Orthorhombic Mg3PdAu5Zn3 from first principles

This crystal was modelled from MgPd2Zn (I4/mmm) by replacing 83.3% of the Pd by Au in an ordered pattern.

Structure relaxed by PBEsol in a DFT program. Relaxed separately: the hybrid HSE06 and the machine-learned potential SevenNet-0.

Computing times, on virtual CPUs of a shared AMD EPYC server
Method | k-points | One run
PBEsol | 8×8×8 | 2.9 min on 1 CPU
r2SCAN | 8×8×8 | 81 s on 2 CPUs
HSE06 | 8×8×8 | 89 s on 16 CPUs
SevenNet-0 | n/a | under 1 s on 1 CPU
One run is the wall time to compute the 12-atom cell from scratch, at fixed geometry with those k-points, plus any analysis of its bands, orbitals and charges, which differs between methods.

PBEsol: This metal's shear constants change too much with the k-mesh or smearing to give. HSE06 tends to make a metal's bands too wide and its moments too large, so a GGA is often nearer to measurement. The density of states is a broadened average over interpolated bands, and can be 20% or more from the value at the Fermi level itself.

The crystal is orthorhombic, Imm2 (No. 44), with a = 4.489 Å, b = 13.516 Å, c = 6.283 Å. Its sites are Mg 2a (0, 0, 0.997), 4d (0, 0.3356, 0.002); Zn 2a (0, 0, 0.507), 4d (0, 0.3368, 0.497); Au 4d (0, 0.1657, 0.750), 2b (1/2, 0, 0.251), 4d (0, 0.1686, 0.249); Pd 2b (0, 1/2, 0.250).

Property | Method and value
Formation energy (eV/atom) | PBEsol gives −0.460, HSE06 gives −0.498, SevenNet-0 gives −0.467
Volume per atom (Å³) | PBEsol gives 15.88, HSE06 gives 16.39, SevenNet-0 gives 16.75
Bulk modulus (GPa) | PBEsol gives 118, SevenNet-0 gives 96
Density of states within 0.4 eV of E_F (states/eV per atom) | PBEsol gives 0.26, HSE06 gives 0.23

It has no band gap in PBEsol. It has none in HSE06 either.

At 0 K, PBEsol finds no imaginary vibration at the zone centre, though SevenNet-0 finds a vibration that is very soft or unstable.